Relaxed structures: InAlAsSb

In InAlAsSb, a fraction x of the In atoms was replaced by Ga. Every composition used one cell of 8 atoms with 2 of these sites, and the atoms and the lattice relaxed.

InAlAsSb (Pm), relaxed in PBE (VASP):
{"group": "Pm", "cell": {"a": 7.593, "b": 4.374, "c": 7.6, "beta": 109.56}, "sites": [["Al", "1a", 0.5064, 0, 0.5166], ["Al", "1a", 0.994, 0, 0.9828], ["As", "1a", 0.8647, 0, 0.6335], ["As", "1b", 0.3857, 0.5, 0.6147], ["In", "1b", 0.0047, 0.5, 0.5129], ["In", "1b", 0.4948, 0.5, 0.9859], ["Sb", "1a", 0.3656, 0, 0.1372], ["Sb", "1b", 0.8841, 0.5, 0.1164]]}

InAlAsSb (Pm), relaxed in RPBE (GPAW):
{"group": "Pm", "cell": {"a": 7.653, "b": 4.406, "c": 7.658, "beta": 109.62}, "sites": [["Al", "1a", 0.5061, 0, 0.5159], ["Al", "1a", 0.9943, 0, 0.9836], ["As", "1a", 0.8649, 0, 0.6338], ["As", "1b", 0.3855, 0.5, 0.615], ["In", "1b", 0.0044, 0.5, 0.5127], ["In", "1b", 0.4951, 0.5, 0.9861], ["Sb", "1a", 0.3657, 0, 0.1367], ["Sb", "1b", 0.8841, 0.5, 0.1162]]}

InAlAsSb (Pm), relaxed in LDA (CP2K):
{"group": "Pm", "cell": {"a": 7.422, "b": 4.283, "c": 7.427, "beta": 109.44}, "sites": [["Al", "1a", 0.5061, 0, 0.5161], ["Al", "1a", 0.9944, 0, 0.9836], ["As", "1a", 0.8652, 0, 0.6332], ["As", "1b", 0.3849, 0.5, 0.6142], ["In", "1b", 0.0047, 0.5, 0.5131], ["In", "1b", 0.4947, 0.5, 0.9857], ["Sb", "1a", 0.3659, 0, 0.137], ["Sb", "1b", 0.884, 0.5, 0.117]]}

InGaAl2As2Sb2 (Pm), relaxed in PBE (VASP):
{"group": "Pm", "cell": {"a": 7.461, "b": 4.306, "c": 7.483, "beta": 109.26}, "sites": [["Al", "1a", 0.5058, 0, 0.517], ["Al", "1a", 0.9938, 0, 0.9818], ["As", "1a", 0.8745, 0, 0.6252], ["As", "1b", 0.3722, 0.5, 0.6112], ["Ga", "1b", 0.0048, 0.5, 0.5118], ["In", "1b", 0.4951, 0.5, 0.9851], ["Sb", "1a", 0.3657, 0, 0.139], ["Sb", "1b", 0.8881, 0.5, 0.1289]]}

InGaAl2As2Sb2 (Pm), relaxed in RPBE (GPAW):
{"group": "Pm", "cell": {"a": 7.527, "b": 4.342, "c": 7.543, "beta": 109.34}, "sites": [["Al", "1a", 0.5054, 0, 0.516], ["Al", "1a", 0.9943, 0, 0.9831], ["As", "1a", 0.874, 0, 0.6261], ["As", "1b", 0.3729, 0.5, 0.6116], ["Ga", "1b", 0.0045, 0.5, 0.5115], ["In", "1b", 0.4953, 0.5, 0.9853], ["Sb", "1a", 0.3659, 0, 0.1381], ["Sb", "1b", 0.8878, 0.5, 0.1282]]}

InGaAl2As2Sb2 (Pm), relaxed in LDA (CP2K):
{"group": "Pm", "cell": {"a": 7.293, "b": 4.213, "c": 7.315, "beta": 109.16}, "sites": [["Al", "1a", 0.5061, 0, 0.5171], ["Al", "1a", 0.9942, 0, 0.9827], ["As", "1a", 0.8755, 0, 0.6247], ["As", "1b", 0.3706, 0.5, 0.6103], ["Ga", "1b", 0.0045, 0.5, 0.5118], ["In", "1b", 0.495, 0.5, 0.9846], ["Sb", "1a", 0.3661, 0, 0.1392], ["Sb", "1b", 0.8881, 0.5, 0.1297]]}

GaAlAsSb (Pm), relaxed in PBE (VASP):
{"group": "Pm", "cell": {"a": 7.327, "b": 4.238, "c": 7.337, "beta": 109.33}, "sites": [["Al", "1a", 0.5054, 0, 0.5174], ["Al", "1a", 0.9943, 0, 0.9814], ["As", "1a", 0.8738, 0, 0.6234], ["As", "1b", 0.3765, 0.5, 0.6262], ["Ga", "1b", 0.005, 0.5, 0.5124], ["Ga", "1b", 0.4948, 0.5, 0.9868], ["Sb", "1a", 0.375, 0, 0.1282], ["Sb", "1b", 0.8752, 0.5, 0.1243]]}
